Relaxed structures: ZnGeO3

In ZnGeO3 at 4.5 GPa, every Ge atom was replaced by Si or Sn. Each began in the structure of ZnGeO3, and the atoms and the lattice relaxed at 4.5 GPa within its symmetry.

ZnSiO3 (R-3), at 4.5 GPa, relaxed in PBEsol (GPAW):
{"group": "R-3", "cell": {"a": 4.749, "c": 13.623}, "sites": [["O", "18f", 0.0099, 0.6285, 0.4268], ["Si", "6c", 0, 0, 0.1598], ["Zn", "6c", 0, 0, 0.3672]]}

ZnSnO3 (R-3), at 4.5 GPa, relaxed in PBEsol (GPAW):
{"group": "R-3", "cell": {"a": 5.269, "c": 13.825}, "sites": [["O", "18f", 0.0062, 0.7022, 0.7507], ["Sn", "6c", 0, 0, 0.1483], ["Zn", "6c", 0, 0, 0.3645]]}
